Relaxed structures: WMoSSe3

Sheets with different numbers of (001) layers were taken from layered WMoSSe3, stacked as in the bulk. Indices refer to the conventional cell of the ordered crystal (P21/m). Each sheet stands free in vacuum, and its atoms and in-plane lattice relaxed.

WMoSSe3 (P21/m), relaxed in HSE06+D3 (VASP):
{"group": "P2_1/m", "cell": {"a": 5.596, "b": 3.234, "c": 13.007, "beta": 90.47}, "sites": [["Mo", "2e", 0.0743, 0.75, 0.7468], ["S", "2e", 0.0902, 0.75, 0.3694], ["Se", "2e", 0.0852, 0.75, 0.1235], ["Se", "2e", 0.408, 0.75, 0.6181], ["Se", "2e", 0.4137, 0.75, 0.8739], ["W", "2e", 0.4174, 0.75, 0.2539]]}

WMoSSe3 (P21/m), relaxed in r2SCAN+D3(BJ)-ATM (our DFT code):
{"group": "P2_1/m", "cell": {"a": 5.665, "b": 3.273, "c": 13.079, "beta": 90.44}, "sites": [["Mo", "2e", 0.074, 0.75, 0.7464], ["S", "2e", 0.0904, 0.75, 0.3695], ["Se", "2e", 0.0857, 0.75, 0.1242], ["Se", "2e", 0.4087, 0.75, 0.6183], ["Se", "2e", 0.414, 0.75, 0.8727], ["W", "2e", 0.4169, 0.75, 0.2543]]}

A sheet of WMoSSe3 (P21/m), 1 layer, relaxed in HSE06+D3 (VASP):
6
Lattice="3.2371 0 0 0 5.6004 0 0 0 16.4327" pbc="T T F"
Se 0.809 5.137 6.536
Se 2.428 2.33 6.571
Mo 2.428 0.444 8.225
W 0.809 3.288 8.232
S 0.809 5.133 9.734
Se 2.428 2.328 9.903

A sheet of WMoSSe3 (P21/m), 1 layer, relaxed in rVV10 (our DFT code):
6
Lattice="3.3177 0 0 0 5.7399 0 0 0 16.4327" pbc="T T F"
Se 2.488 2.389 6.543
Se 0.829 5.263 6.5
Mo 2.488 0.452 8.227
W 0.829 3.374 8.235
S 0.829 5.259 9.76
Se 2.488 2.388 9.938

A sheet of WMoSSe3 (P21/m), 1 layer, relaxed in r2SCAN+D3(BJ)-ATM (our DFT code):
6
Lattice="3.2729 0 0 0 5.6629 0 0 0 16.4327" pbc="T T F"
Se 0.818 5.191 6.532
Se 2.455 2.358 6.573
Mo 2.455 0.447 8.225
W 0.818 3.327 8.233
S 0.818 5.187 9.737
Se 2.455 2.357 9.903

A sheet of WMoSSe3 (P21/m), 2 layers, relaxed in HSE06+D3 (VASP):
12
Lattice="3.2354 0 0 0 5.5983 0 0 0 22.8692" pbc="T T F"
Se 0.809 5.14 6.521
Se 2.427 2.335 6.557
Mo 2.427 0.449 8.21
W 0.809 3.294 8.219
S 0.809 5.138 9.721
Se 2.427 2.331 9.886
Se 0.809 3.392 12.984
S 2.427 0.584 13.148
W 2.427 2.428 14.65
Mo 0.809 5.274 14.659
Se 2.427 0.582 16.348
Se 0.809 3.387 16.312

A sheet of WMoSSe3 (P21/m), 2 layers, relaxed in rVV10 (our DFT code):
12
Lattice="3.3188 0 0 0 5.7428 0 0 0 22.8692" pbc="T T F"
Se 2.489 2.394 6.538
Se 0.83 5.269 6.493
Mo 2.489 0.454 8.22
W 0.83 3.381 8.229
S 0.83 5.266 9.758
Se 2.489 2.389 9.927
Se 0.83 3.481 12.942
S 2.489 0.604 13.111
W 2.489 2.489 14.64
Mo 0.83 5.416 14.649
Se 0.83 3.476 16.332
Se 2.489 0.601 16.376

A sheet of WMoSSe3 (P21/m), 2 layers, relaxed in r2SCAN+D3(BJ)-ATM (our DFT code):
12
Lattice="3.273 0 0 0 5.6641 0 0 0 22.8692" pbc="T T F"
Se 0.818 5.202 6.518
Se 2.455 2.369 6.56
Mo 2.455 0.456 8.211
W 0.818 3.339 8.22
S 0.818 5.2 9.727
Se 2.455 2.364 9.886
Se 0.818 3.425 12.983
S 2.455 0.589 13.143
W 2.455 2.45 14.649
Mo 0.818 5.334 14.659
Se 0.818 3.421 16.309
Se 2.455 0.587 16.351

A sheet of WMoSSe3 (P21/m), 4 layers, relaxed in HSE06+D3 (VASP):
24
Lattice="3.2348 0 0 0 5.5973 0 0 0 35.9056" pbc="T T F"
Se 0.809 5.142 6.542
Se 2.426 2.337 6.577
Mo 2.426 0.451 8.231
W 0.809 3.296 8.239
S 0.809 5.14 9.742
Se 2.426 2.332 9.906
Se 0.809 3.395 12.986
S 2.426 0.588 13.15
W 2.426 2.431 14.652
Mo 0.809 5.277 14.66
Se 2.426 0.586 16.347
Se 0.809 3.391 16.313
Se 2.426 2.455 19.593
Se 0.809 5.259 19.559
Mo 2.426 0.568 21.245
W 0.809 3.414 21.254
S 0.809 5.258 22.756
Se 2.426 2.45 22.919
Se 0.809 3.513 26
S 2.426 0.705 26.164
W 2.426 2.549 27.666
Mo 0.809 5.394 27.675
Se 0.809 3.508 29.328
Se 2.426 0.704 29.364

A sheet of WMoSSe3 (P21/m), 4 layers, relaxed in rVV10 (our DFT code):
24
Lattice="3.3195 0 0 0 5.7442 0 0 0 35.9056" pbc="T T F"
Se 2.49 2.396 6.536
Se 0.83 5.272 6.492
Mo 2.49 0.455 8.218
W 0.83 3.383 8.228
S 0.83 5.269 9.756
Se 2.49 2.391 9.926
Se 0.83 3.487 12.935
S 2.49 0.609 13.103
W 2.49 2.495 14.632
Mo 0.83 5.423 14.641
Se 0.83 3.482 16.325
Se 2.49 0.607 16.368
Se 0.83 5.392 19.538
Se 2.49 2.517 19.58
Mo 2.49 0.576 21.264
W 0.83 3.504 21.274
S 0.83 5.39 22.802
Se 2.49 2.511 22.971
Se 0.83 3.608 25.98
S 2.49 0.73 26.149
W 2.49 2.616 27.678
Mo 0.83 5.543 27.687
Se 2.49 0.727 29.414
Se 0.83 3.603 29.369

A sheet of WMoSSe3 (P21/m), 4 layers, relaxed in r2SCAN+D3(BJ) (our DFT code):
24
Lattice="3.2687 0 0 0 5.6567 0 0 0 35.9056" pbc="T T F"
Se 2.452 2.367 6.624
Se 0.817 5.197 6.583
Mo 2.452 0.457 8.276
W 0.817 3.337 8.285
S 0.817 5.195 9.793
Se 2.452 2.363 9.951
Se 0.817 3.425 12.991
S 2.452 0.593 13.148
W 2.452 2.452 14.656
Mo 0.817 5.331 14.665
Se 0.817 3.421 16.317
Se 2.452 0.591 16.357
Se 0.817 5.316 19.549
Se 2.452 2.486 19.589
Mo 2.452 0.576 21.241
W 0.817 3.456 21.25
S 0.817 5.314 22.758
Se 2.452 2.482 22.915
Se 0.817 3.544 25.955
S 2.452 0.712 26.112
W 2.452 2.571 27.621
Mo 0.817 5.45 27.63
Se 2.452 0.71 29.323
Se 0.817 3.54 29.282

A sheet of WMoSSe3 (P21/m), 4 layers, relaxed in r2SCAN+D3(BJ)-ATM (our DFT code):
24
Lattice="3.2733 0 0 0 5.6646 0 0 0 35.9056" pbc="T T F"
Se 0.818 5.207 6.511
Se 2.455 2.372 6.553
Mo 2.455 0.46 8.203
W 0.818 3.343 8.213
S 0.818 5.204 9.719
Se 2.455 2.368 9.878
Se 0.818 3.432 12.969
S 2.455 0.596 13.128
W 2.455 2.457 14.634
Mo 0.818 5.341 14.643
Se 2.455 0.594 16.335
Se 0.818 3.427 16.295
Se 2.455 2.488 19.61
Se 0.818 5.322 19.57
Mo 2.455 0.575 21.262
W 0.818 3.459 21.271
S 0.818 5.32 22.778
Se 2.455 2.484 22.937
Se 0.818 3.547 26.027
S 2.455 0.711 26.186
W 2.455 2.572 27.693
Mo 0.818 5.456 27.702
Se 2.455 0.709 29.395
Se 0.818 3.543 29.353
